Relaxed structures: Zr2TiMo3N6

One point defect at a time was put into Zr2TiMo3N6: N vacancy; Zr-on-Mo antisite (site 1 of 3); Mo vacancy (site 2 of 3). The perfect cell has 36 atoms. Its lattice was held, and the atoms relaxed.

Zr2TiMo3N6 (P312), relaxed in r2SCAN+D3(BJ):
{"group": "P312", "cell": {"a": 5.058, "c": 5.711}, "sites": [["Mo", "1c", "1/3", "2/3", 0], ["Mo", "1e", "2/3", "1/3", 0], ["Mo", "1f", "2/3", "1/3", 0.5], ["N", "6l", 0.3343, 0.0065, 0.2369], ["Ti", "1a", 0, 0, 0], ["Zr", "1b", 0, 0, 0.5], ["Zr", "1d", "1/3", "2/3", 0.5]]}

A neutral N vacancy in Zr2TiMo3N6 (P312), 36-atom cell, relaxed in r2SCAN (doubtful: the cells may differ in a second way, such as a distortion that only some of them made, so their differences needn't come from the stated change):
35
Lattice="2.5393 -4.3982 -5.7271 -5.0787 0 -5.7271 2.5393 4.3982 -5.7271" pbc="T T T"
Zr -0.029 -0.008 -14.288
N -1.694 -2.989 -12.857
N 0.828 -1.49 -12.777
N -1.682 0.028 -12.778
N 3.39 0.025 -12.801
N 0.854 1.427 -12.832
N -1.712 2.914 -12.814
Mo -0.135 -2.854 -11.453
Mo -2.387 -1.578 -11.453
Ti 4.98 0.021 -11.521
Mo 2.426 1.531 -11.452
Mo 0.096 2.855 -11.488
Ti -0.011 0.034 -11.437
N -0.789 -1.462 -10.062
N 1.698 0.026 -10.117
N -0.858 1.467 -10.109
Mo 0.062 -2.936 -8.581
Zr 2.505 -1.453 -8.59
Zr -2.566 -1.444 -8.605
Zr 0.011 -0.004 -8.582
Mo -2.498 1.438 -8.586
Mo 2.573 1.436 -8.592
Zr -0.038 2.906 -8.564
N 0.857 1.429 -7.096
N 0.831 -1.484 -7.047
N -1.696 0.02 -7.046
Ti -0.023 0.003 -5.73
Mo 2.443 1.57 -5.723
Mo 0.139 2.878 -5.723
N 1.679 -2.961 -4.38
N -0.841 -1.445 -4.356
N 1.701 0.025 -4.409
N -0.886 1.464 -4.402
N 1.775 2.977 -4.34
Zr 0 -0.001 -2.895

A neutral N vacancy in Zr2TiMo3N6 (P312), 36-atom cell, relaxed in PBEsol:
35
Lattice="2.5157 -4.3573 -5.7106 -5.0313 0 -5.7106 2.5157 4.3573 -5.7106" pbc="T T T"
Zr -0.011 -0.014 -14.267
N -1.66 -2.933 -12.778
N 0.812 -1.478 -12.773
N -1.659 0.037 -12.782
N 3.354 0.034 -12.776
N 0.869 1.426 -12.781
N -1.703 2.887 -12.78
Ti 4.948 0.013 -11.48
Mo 0.021 2.835 -11.454
Mo -0.013 -2.845 -11.434
Mo -2.49 -1.481 -11.42
Ti 0.003 0.001 -11.415
N 1.679 0.031 -10.063
N -0.866 1.451 -10.059
N -0.788 -1.483 -10.046
Zr -2.518 -1.45 -8.574
Zr 2.516 -1.448 -8.565
Zr 0.001 -0.003 -8.56
Mo -2.51 1.441 -8.565
Mo 2.524 1.445 -8.568
Zr 0.004 2.883 -8.552
Mo 0.028 -2.876 -8.54
N 0.813 -1.461 -7.052
N 0.868 1.435 -7.073
N -1.687 0.023 -7.04
Mo -0.027 -2.876 -5.703
Ti -0.002 0.005 -5.707
Mo 2.509 1.486 -5.708
Mo 0.013 2.888 -5.707
N 1.678 -2.94 -4.361
N -0.836 -1.452 -4.354
N 1.677 0.032 -4.364
N -0.906 1.439 -4.351
N 1.739 2.915 -4.355
Zr 0.007 0 -2.868

A neutral Zr-on-Mo antisite (site 1 of 3) in Zr2TiMo3N6 (P312), 36-atom cell, relaxed in r2SCAN:
{"group": "R32", "cell": {"a": 8.796, "c": 17.181}, "sites": [["Mo", "6c", 0, 0, 0.1676], ["Mo", "9d", 0, 0.334, 0], ["Mo", "9e", 0, 0.3445, 0.5], ["N", "18f", 0.1026, 0.5476, 0.0879], ["N", "18f", 0.1081, 0.5544, 0.755], ["N", "18f", 0.109, 0.5549, 0.419], ["Ti", "9e", 0, 0.6523, 0.5], ["Zr", "3a", 0, 0, 0], ["Zr", "3b", 0, 0, 0.5], ["Zr", "6c", 0, 0, 0.3336], ["Zr", "9d", 0, 0.6662, 0]]}

A neutral Zr-on-Mo antisite (site 1 of 3) in Zr2TiMo3N6 (P312), 36-atom cell, relaxed in PBEsol:
{"group": "R32", "cell": {"a": 8.715, "c": 17.132}, "sites": [["Mo", "6c", 0, 0, 0.1673], ["Mo", "9d", 0, 0.3335, 0], ["Mo", "9e", 0, 0.3406, 0.5], ["N", "18f", 0.102, 0.5459, 0.087], ["N", "18f", 0.1083, 0.553, 0.7545], ["N", "18f", 0.1085, 0.5533, 0.4195], ["Ti", "9e", 0, 0.6562, 0.5], ["Zr", "3a", 0, 0, 0], ["Zr", "3b", 0, 0, 0.5], ["Zr", "6c", 0, 0, 0.3333], ["Zr", "9d", 0, 0.6669, 0]]}

A neutral Mo vacancy (site 2 of 3) in Zr2TiMo3N6 (P312), 36-atom cell, relaxed in r2SCAN:
{"group": "R32", "cell": {"a": 8.796, "c": 17.181}, "sites": [["Mo", "3b", 0, 0, 0.5], ["Mo", "6c", 0, 0, 0.159], ["Mo", "6c", 0, 0, 0.3309], ["Mo", "9d", 0, 0.6551, 0], ["N", "18f", 0.1002, 0.5544, 0.5879], ["N", "18f", 0.1051, 0.2187, 0.2531], ["N", "18f", 0.1064, 0.22, 0.5898], ["Ti", "9d", 0, 0.3135, 0], ["Zr", "9e", 0, 0.335, 0.5], ["Zr", "9e", 0, 0.6667, 0.5]]}

A neutral Mo vacancy (site 2 of 3) in Zr2TiMo3N6 (P312), 36-atom cell, relaxed in PBEsol:
{"group": "R32", "cell": {"a": 8.715, "c": 17.132}, "sites": [["Mo", "3a", 0, 0, 0], ["Mo", "6c", 0, 0, 0.1693], ["Mo", "6c", 0, 0, 0.342], ["Mo", "9e", 0, 0.6588, 0.5], ["N", "18f", 0.1027, 0.5555, 0.0878], ["N", "18f", 0.1053, 0.2174, 0.7527], ["N", "18f", 0.1065, 0.2182, 0.0892], ["Ti", "9e", 0, 0.3221, 0.5], ["Zr", "9d", 0, 0.3355, 0], ["Zr", "9d", 0, 0.6671, 0]]}

A neutral Mo vacancy (site 2 of 3) in Zr2TiMo3N6 (P312), 36-atom cell, relaxed in r2SCAN+D3(BJ):
{"group": "R32", "cell": {"a": 8.761, "c": 17.132}, "sites": [["Mo", "3a", 0, 0, 0], ["Mo", "6c", 0, 0, 0.169], ["Mo", "6c", 0, 0, 0.3411], ["Mo", "9e", 0, 0.6555, 0.5], ["N", "18f", 0.1012, 0.5551, 0.0882], ["N", "18f", 0.1049, 0.2186, 0.7531], ["N", "18f", 0.1062, 0.22, 0.0897], ["Ti", "9e", 0, 0.3137, 0.5], ["Zr", "9d", 0, 0.3351, 0], ["Zr", "9d", 0, 0.6669, 0]]}
